Magnetic moments of Y2Cr3Ge5 (C2/c)

The starting structure is that of Y2Co3Ge5 (C2/c), with Co replaced by Cr.

Method
VASP relaxed the atoms and the lattice in PBE, with PBE PAW potentials (Cr_pv, Ge_d, Y_sv), a 520 eV cutoff, Gaussian smearing of 0.1 eV and 5×5×5 k-points along the computed cell's own vectors. The spins are collinear and spin–orbit coupling is left out, so no moment has an orbital part. An atom's moment is the part within a sphere round it, so the atoms' moments needn't add up to the cell's. In a test, such moments on V to Ni lay typically 0.2 to 0.4 μB from measured ordered moments. In a test, a search of spin orders like the one below ended with antiparallel spins for three in four known antiferromagnets, and with parallel ones for seven in eight ferromagnets.

Computing times, on virtual CPUs of a shared server
Method | k-points | Work | Runs | Total CPU time
PBE (VASP) | 5×5×5 | 1 cell of 20 atoms, relaxed | 9 | 24 h
A total includes any relaxation, mostly from another method's geometry, and further runs for band edges, spin states, other properties or references, whose cells and meshes can differ.

The relaxed crystal lies within 0.1 Å of the higher symmetry Ibam. In a test of crystals so near a higher symmetry, about one in twenty had stopped over 1 meV per atom short of its minimum. The PBE formation energy is against the pure elements, each relaxed by the same method, and has no fitted corrections. In a test on known compounds, such values lay typically 0.05 eV per atom from measured enthalpies, and over 0.18 in one case of ten. It doesn't show whether the crystal is stable against other compounds.

Structure
The crystal is monoclinic (C2/c). Its 20-atom cell in extended XYZ format, in Å:
20
Lattice="5.6797 -6.3387 0.0021 5.6769 6.3363 0.0068 -2.8531 0.0025 4.9212" pbc="T T T"
Cr 6.335 1.885 0.377
Cr 3.603 1.886 2.08
Cr 2.169 -1.885 4.553
Cr 4.901 -1.886 2.85
Cr 10.643 -0.002 1.239
Cr -2.14 0.002 3.691
Ge 8.295 1.116 1.555
Ge 1.606 1.117 0.965
Ge 0.208 -1.116 3.375
Ge 6.898 -1.117 3.965
Ge 4.957 3.727 1.219
Ge 3.546 -3.727 3.711
Ge 4.989 -0.001 1.248
Ge 3.515 0.001 3.682
Ge 4.947 -3.728 1.236
Ge 3.556 3.728 3.694
Y 2.228 -1.79 1.277
Y 7.715 -1.792 1.17
Y 6.275 1.79 3.653
Y 0.789 1.792 3.76

Spin moments in μB, in the same order of atoms:
PBE: 1.70 −1.70 −1.70 1.70 2.22 −2.22 −0.03 0.03 0.03 −0.03 −0.03 0.03 0.00 0.00 −0.03 0.03 0.03 −0.03 −0.03 0.03

Results
Net spin moment of the 20-atom cell: PBE gives 0.00 μB
Formation energy: PBE gives −0.325 eV/atom
Volume: PBE gives 17.72 Å³ per atom

In PBE the state given has antiparallel spins that cancel, and no gap or one of under 0.1 eV. Its spins started with sizes of 3 μB on Cr. The crystal was first relaxed from a start with parallel spins, and two other patterns of signs were then tried at that geometry. The lower lay 36 meV per atom of Cr below the first state, so it was relaxed in its turn and is the one given. The first had parallel spins, with a net moment of 8.08 μB for this cell. An order that wasn't tried may lie lower. The relaxation kept the symmetry of the atoms and their starting spins. Any distortions of under 0.02 Å were then averaged out.